Relaxed structures: Ti2NbSi2

In Ti2NbSi2, a fraction x of the Nb atoms was replaced by V. Every composition used one cell of 10 atoms with 2 of these sites, and the atoms and the lattice relaxed.

Ti2NbSi2 (P4/mbm), relaxed in r2SCAN (VASP):
{"group": "P4/mbm", "cell": {"a": 6.7, "c": 3.422}, "sites": [["Nb", "2b", 0, 0, 0.5], ["Si", "4h", 0.1256, 0.3744, 0.5], ["Ti", "4g", 0.1731, 0.6731, 0]]}

Ti2NbSi2 (P4/mbm), relaxed in PBEsol (VASP):
{"group": "P4/mbm", "cell": {"a": 6.675, "c": 3.373}, "sites": [["Nb", "2b", 0, 0, 0.5], ["Si", "4h", 0.1262, 0.3738, 0.5], ["Ti", "4g", 0.173, 0.673, 0]]}

Ti2NbSi2 (P4/mbm), relaxed in optB88-vdW (Quantum ESPRESSO):
{"group": "P4/mbm", "cell": {"a": 6.724, "c": 3.431}, "sites": [["Nb", "2b", 0, 0, 0.5], ["Si", "4h", 0.126, 0.374, 0.5], ["Ti", "4g", 0.1734, 0.6734, 0]]}

Ti2NbSi2 (P4/mbm), relaxed in mBEEF (VASP):
{"group": "P4/mbm", "cell": {"a": 6.663, "c": 3.421}, "sites": [["Nb", "2b", 0, 0, 0.5], ["Si", "4h", 0.1251, 0.3749, 0.5], ["Ti", "4g", 0.1739, 0.6739, 0]]}

Ti4NbVSi4 (P4/m), relaxed in PBEsol (VASP):
{"group": "P4/m", "cell": {"a": 6.561, "c": 3.395}, "sites": [["Nb", "1d", 0.5, 0.5, 0.5], ["Si", "4k", 0.1236, 0.3676, 0.5], ["Ti", "4j", 0.1718, 0.6737, 0], ["V", "1b", 0, 0, 0.5]]}

Ti4NbVSi4 (P4/m), relaxed in optB88-vdW (Quantum ESPRESSO):
{"group": "P4/m", "cell": {"a": 6.605, "c": 3.457}, "sites": [["Nb", "1d", 0.5, 0.5, 0.5], ["Si", "4k", 0.1232, 0.3674, 0.5], ["Ti", "4j", 0.1722, 0.6741, 0], ["V", "1b", 0, 0, 0.5]]}

Ti4NbVSi4 (P4/m), relaxed in mBEEF (VASP):
{"group": "P4/m", "cell": {"a": 6.533, "c": 3.467}, "sites": [["Nb", "1d", 0.5, 0.5, 0.5], ["Si", "4k", 0.123, 0.3694, 0.5], ["Ti", "4j", 0.1715, 0.676, 0], ["V", "1b", 0, 0, 0.5]]}

Ti2VSi2 (P4/mbm), relaxed in mBEEF (VASP):
{"group": "P4/mbm", "cell": {"a": 6.4, "c": 3.504}, "sites": [["Si", "4h", 0.1293, 0.3707, 0.5], ["Ti", "4g", 0.1725, 0.6725, 0], ["V", "2b", 0, 0, 0.5]]}
